Relaxed structures: WC

A uniaxial stress strained WC along [0001]. Positive strain is tensile. The atoms and the rest of the lattice relaxed, so that the only stress is the imposed one.

WC (P-6m2), relaxed in optPBE-vdW (VASP):
{"group": "P-6m2", "cell": {"a": 2.933, "c": 2.86}, "sites": [["C", "1b", 0, 0, 0.5], ["W", "1e", "2/3", "1/3", 0]]}

WC (P-6m2), relaxed in HSE12+SOC (our DFT code):
{"group": "P-6m2", "cell": {"a": 2.895, "c": 2.822}, "sites": [["C", "1b", 0, 0, 0.5], ["W", "1e", "2/3", "1/3", 0]]}

WC (P-6m2), +0.8% uniaxial strain along [0001], relaxed in r2SCAN (our DFT code):
{"group": "P-6m2", "cell": {"a": 2.908, "c": 2.859}, "sites": [["C", "1b", 0, 0, 0.5], ["W", "1e", "2/3", "1/3", 0]]}

WC (P-6m2), +0.8% uniaxial strain along [0001], relaxed in PBEsol (VASP):
{"group": "P-6m2", "cell": {"a": 2.897, "c": 2.853}, "sites": [["C", "1b", 0, 0, 0.5], ["W", "1e", "2/3", "1/3", 0]]}

WC (P-6m2), +0.8% uniaxial strain along [0001], relaxed in optPBE-vdW (VASP):
{"group": "P-6m2", "cell": {"a": 2.929, "c": 2.883}, "sites": [["C", "1b", 0, 0, 0.5], ["W", "1e", "2/3", "1/3", 0]]}

WC (P-6m2), +0.8% uniaxial strain along [0001], relaxed in HSE06 (our DFT code):
{"group": "P-6m2", "cell": {"a": 2.895, "c": 2.849}, "sites": [["C", "1b", 0, 0, 0.5], ["W", "1e", "2/3", "1/3", 0]]}

WC (P-6m2), +0.8% uniaxial strain along [0001], relaxed in rev-vdW-DF2 (CP2K):
{"group": "P-6m2", "cell": {"a": 2.904, "c": 2.859}, "sites": [["C", "1b", 0, 0, 0.5], ["W", "1e", "2/3", "1/3", 0]]}

WC (P-6m2), +1.6% uniaxial strain along [0001], relaxed in r2SCAN (our DFT code):
{"group": "P-6m2", "cell": {"a": 2.904, "c": 2.881}, "sites": [["C", "1b", 0, 0, 0.5], ["W", "1e", "2/3", "1/3", 0]]}

WC (P-6m2), +1.6% uniaxial strain along [0001], relaxed in PBEsol (VASP):
{"group": "P-6m2", "cell": {"a": 2.893, "c": 2.876}, "sites": [["C", "1b", 0, 0, 0.5], ["W", "1e", "2/3", "1/3", 0]]}

WC (P-6m2), +1.6% uniaxial strain along [0001], relaxed in optPBE-vdW (VASP):
{"group": "P-6m2", "cell": {"a": 2.925, "c": 2.906}, "sites": [["C", "1b", 0, 0, 0.5], ["W", "1e", "2/3", "1/3", 0]]}

WC (P-6m2), +1.6% uniaxial strain along [0001], relaxed in HSE06 (our DFT code):
{"group": "P-6m2", "cell": {"a": 2.892, "c": 2.871}, "sites": [["C", "1b", 0, 0, 0.5], ["W", "1e", "2/3", "1/3", 0]]}

WC (P-6m2), +1.6% uniaxial strain along [0001], relaxed in rev-vdW-DF2 (CP2K):
{"group": "P-6m2", "cell": {"a": 2.9, "c": 2.882}, "sites": [["C", "1b", 0, 0, 0.5], ["W", "1e", "2/3", "1/3", 0]]}

WC (P-6m2), +2.4% uniaxial strain along [0001], relaxed in r2SCAN (our DFT code):
{"group": "P-6m2", "cell": {"a": 2.9, "c": 2.904}, "sites": [["C", "1b", 0, 0, 0.5], ["W", "1e", "2/3", "1/3", 0]]}

WC (P-6m2), +2.4% uniaxial strain along [0001], relaxed in optPBE-vdW (VASP):
{"group": "P-6m2", "cell": {"a": 2.921, "c": 2.929}, "sites": [["C", "1b", 0, 0, 0.5], ["W", "1e", "2/3", "1/3", 0]]}

WC (P-6m2), +2.4% uniaxial strain along [0001], relaxed in LDA (our DFT code):
{"group": "P-6m2", "cell": {"a": 2.872, "c": 2.88}, "sites": [["C", "1b", 0, 0, 0.5], ["W", "1e", "2/3", "1/3", 0]]}

WC (P-6m2), +2.4% uniaxial strain along [0001], relaxed in HSE06 (our DFT code):
{"group": "P-6m2", "cell": {"a": 2.888, "c": 2.894}, "sites": [["C", "1b", 0, 0, 0.5], ["W", "1e", "2/3", "1/3", 0]]}

WC (P-6m2), +2.4% uniaxial strain along [0001], relaxed in HSE12+SOC (our DFT code):
{"group": "P-6m2", "cell": {"a": 2.884, "c": 2.89}, "sites": [["C", "1b", 0, 0, 0.5], ["W", "1e", "2/3", "1/3", 0]]}

WC (P-6m2), +2.4% uniaxial strain along [0001], relaxed in rev-vdW-DF2 (CP2K):
{"group": "P-6m2", "cell": {"a": 2.897, "c": 2.905}, "sites": [["C", "1b", 0, 0, 0.5], ["W", "1e", "2/3", "1/3", 0]]}

WC (P-6m2), +2.4% uniaxial strain along [0001], other dimensions held, relaxed in r2SCAN (our DFT code):
{"group": "P-6m2", "cell": {"a": 2.912, "c": 2.904}, "sites": [["C", "1b", 0, 0, 0.5], ["W", "1e", "2/3", "1/3", 0]]}

WC (P-6m2), +2.4% uniaxial strain along [0001], other dimensions held, relaxed in optPBE-vdW (VASP):
{"group": "P-6m2", "cell": {"a": 2.933, "c": 2.929}, "sites": [["C", "1b", 0, 0, 0.5], ["W", "1e", "2/3", "1/3", 0]]}

WC (P-6m2), +2.4% uniaxial strain along [0001], other dimensions held, relaxed in HSE06 (our DFT code):
{"group": "P-6m2", "cell": {"a": 2.899, "c": 2.894}, "sites": [["C", "1b", 0, 0, 0.5], ["W", "1e", "2/3", "1/3", 0]]}

WC (P-6m2), +2.4% uniaxial strain along [0001], other dimensions held, relaxed in rev-vdW-DF2 (CP2K):
{"group": "P-6m2", "cell": {"a": 2.908, "c": 2.905}, "sites": [["C", "1b", 0, 0, 0.5], ["W", "1e", "2/3", "1/3", 0]]}
